Monoclinic MgPb7Se8 from first principles

The starting structure is that of PbSe (Fm-3m), with 1/8 of the Pb replaced by Mg in one ordered arrangement.

How was it computed?
We optimised the atoms and lattice with plane-wave r2SCAN in our DFT code, keeping the symmetry. For comparison we relaxed it with PBEsol (our DFT code), the machine-learned potential PET-OMat-S and the hybrid HSE06 (our DFT code).

Computing times, on virtual CPUs of a shared AMD EPYC server
Method | k-points | One run
r2SCAN (our DFT code) | 6×3×6 | 2 min on 2 CPUs
r2SCAN (VASP) | 6×3×6 | not given
PBEsol (our DFT code) | 6×3×6 | 80 s on 2 CPUs
MS-PBEl (VASP) | 6×3×6 | not given
HSE06 (our DFT code) | 3×2×3 | 1.7 min on 2 CPUs
PET-OMat-S | n/a | under 1 s on 1 CPU
One run is the wall time to compute the 16-atom cell from scratch, at fixed geometry with those k-points, plus any analysis of its bands, orbitals and charges, which differs between methods. Semilocal runs correct the energies, forces and stresses of HSE06 (our DFT code) for a coarse k-mesh, and a single run's time leaves them out.

Where are the atoms?
data_MgPb7Se8
_symmetry_space_group_name_H-M 'C2/m'
_symmetry_Int_Tables_number 12
_cell_length_a 28.236
_cell_length_b 4.305
_cell_length_c 7.509
_cell_angle_alpha 90
_cell_angle_beta 94.74
_cell_angle_gamma 90
loop_
_atom_site_label
_atom_site_fract_x
_atom_site_fract_y
_atom_site_fract_z
Mg1 0 0 0.5
Se1 0.1871 0 0.5712
Se2 0.6846 0 0.0534
Se3 0.4452 0 0.3342
Se4 0.0576 0 0.2108
Pb1 0.2503 0 0.2475
Pb2 0.6214 0 0.3776
Pb3 0 0.5 0
Pb4 0.1222 0 0.8691

Mg has 6 Se at 2.82 to 2.87 Å; Pb has 6 Se at 2.98 to 3.27 Å.

What does the calculation predict?
Property | r2SCAN | PBEsol | PET-OMat-S | HSE06
Formation energy (eV/atom) | −0.758 | −0.612 | −0.631 | −0.687
Bulk modulus (GPa) | n/a | 53 | 43 | n/a
Shear modulus (GPa) | n/a | 28 | 23 | n/a

The tight-binding model GFN1-xTB disagrees on the bulk modulus, giving 86 GPa. mBJ in the program VASP has no result, as it failed a test of convergence.

What is known of its stability?
At 0 K, PBEsol finds no imaginary vibration at the zone centre.